Relaxed structures: Ag2HgSnSSe3

In Ag2HgSnSSe3, one Hg atom in 4 was replaced by Ga or Au. All runs used one cell of 32 atoms, in which the atoms and the lattice relaxed.

Ga substituting for Hg in Ag2HgSnSSe3 (Cm), 1 in 4, relaxed in r2SCAN:
32
Lattice="0 8.5027 0 -8.2206 4.2513 6.1721 8.2813 4.2513 6.1373" pbc="T T T"
Se 0.117 4.251 1.359
S 0.125 8.503 1.679
Hg -1.985 4.251 2.976
Sn 2.124 4.251 2.998
Ga 2.047 8.503 3.034
Sn -2.002 8.503 3.056
Se 2.072 6.514 4.429
Se 2.072 10.491 4.429
Se -2.094 6.425 4.557
Se -2.094 10.58 4.557
Ag 0.022 6.279 6.136
Ag 4.126 6.553 6.118
Ag 4.126 10.452 6.118
Ag 0.022 10.726 6.136
Ag -8.145 6.191 6.226
Ag -4.186 6.462 6.224
Ag -4.186 10.543 6.224
Ag -8.145 10.815 6.226
Se 4.348 12.754 7.463
Se 0.136 8.503 7.558
S -0.096 12.754 7.621
S -4.143 8.503 7.676
S 4.109 8.503 7.688
Se -4.193 12.754 7.721
Hg 2.142 12.754 9.013
Sn 2.154 8.503 9.129
Hg -2.008 8.503 9.152
Sn -1.985 12.754 9.2
Se 2.115 10.577 10.616
Se 2.115 14.931 10.616
Se -1.966 10.685 10.719
Se -1.966 14.823 10.719

Ga substituting for Hg in Ag2HgSnSSe3 (Cm), 1 in 4, relaxed in PBEsol:
32
Lattice="0 8.4539 0 -8.2239 4.227 6.0182 8.2869 4.227 5.9873" pbc="T T T"
Ag 0.082 1.943 0.062
Ag 0.082 6.511 0.062
Se 0.088 4.227 1.312
S 0.127 8.454 1.587
Hg -2.022 4.227 2.911
Sn 2.124 4.227 2.916
Ga 2.046 8.454 2.945
Sn -2.017 8.454 2.96
Se 2.076 6.467 4.364
Se 2.076 10.441 4.364
Se -2.103 6.378 4.483
Se -2.103 10.53 4.483
Ag 0.017 6.249 5.971
Ag 4.141 6.502 5.955
Ag 4.141 10.406 5.955
Ag 0.017 10.658 5.971
Ag -4.179 6.421 6.084
Ag -4.179 10.487 6.084
Se 4.299 12.681 7.242
Se 0.117 8.454 7.342
S -0.049 12.681 7.384
S -4.122 8.454 7.463
S 4.124 8.454 7.455
Se -4.19 12.681 7.491
Hg 2.124 12.681 8.784
Hg -2.008 8.454 8.937
Sn 2.157 8.454 8.903
Sn -1.964 12.681 8.958
Se 2.126 10.539 10.396
Se 2.126 14.823 10.396
Se -1.949 10.612 10.498
Se -1.949 14.75 10.498

Au substituting for Hg in Ag2HgSnSSe3 (Cm), 1 in 4, relaxed in r2SCAN:
32
Lattice="0 8.4625 0 -8.3376 4.2313 6.1037 8.3989 4.2313 6.0686" pbc="T T T"
Se 0.142 4.231 1.389
S -0.052 8.463 1.557
Au 2.084 8.463 2.76
Hg -2.017 4.231 2.963
Sn 2.162 4.231 3
Sn -2.038 8.463 2.965
Se 2.115 6.373 4.389
Se 2.115 10.552 4.389
Se -2.067 6.422 4.519
Se -2.067 10.503 4.519
Ag 0.104 6.198 6.05
Ag 0.104 10.727 6.05
Ag 8.357 6.195 6.093
Ag -4.159 6.463 6.134
Ag 4.115 6.483 6.062
Ag 4.115 10.442 6.062
Ag -4.159 10.462 6.134
Ag 8.357 10.73 6.093
Se 4.32 12.694 7.448
Se 0.159 8.463 7.469
Se -4.072 12.694 7.523
S -4.213 8.463 7.634
S 4.156 8.463 7.614
S -0.021 12.694 7.603
Hg -2.008 8.463 9.049
Sn 2.183 8.463 9.047
Sn -2.006 12.694 9.039
Hg 2.167 12.694 9.044
Se 2.138 10.5 10.598
Se -2.061 10.657 10.6
Se -2.061 14.731 10.6
Se 2.138 14.888 10.598

Au substituting for Hg in Ag2HgSnSSe3 (Cm), 1 in 4, relaxed in PBEsol:
32
Lattice="0 8.404 0 -8.2618 4.202 6.005 8.3316 4.202 5.983" pbc="T T T"
Se 0.118 4.202 1.34
S -0.002 8.404 1.484
Au 2.035 8.404 2.806
Hg -2.025 4.202 2.907
Sn -1.997 8.404 2.905
Sn 2.14 4.202 2.96
Se 2.109 6.35 4.375
Se 2.109 10.458 4.375
Se -2.032 6.358 4.472
Se -2.032 10.45 4.472
Ag 0.097 6.17 5.972
Ag 8.306 6.162 5.999
Ag -4.105 6.404 6.031
Ag 4.116 6.427 5.983
Ag -4.105 10.404 6.031
Ag 4.116 10.381 5.983
Ag 0.097 10.638 5.972
Ag 8.306 10.645 5.999
Se 0.134 8.404 7.33
Se 4.274 12.606 7.313
Se -4.093 12.606 7.387
S -0.007 12.606 7.441
S -4.164 8.404 7.466
S 4.142 8.404 7.456
Hg -2.021 8.404 8.903
Sn 2.167 8.404 8.91
Sn -2.005 12.606 8.887
Hg 2.129 12.606 8.89
Se 2.14 10.453 10.463
Se -2.027 10.565 10.462
Se -2.027 14.647 10.462
Se 2.14 14.759 10.463
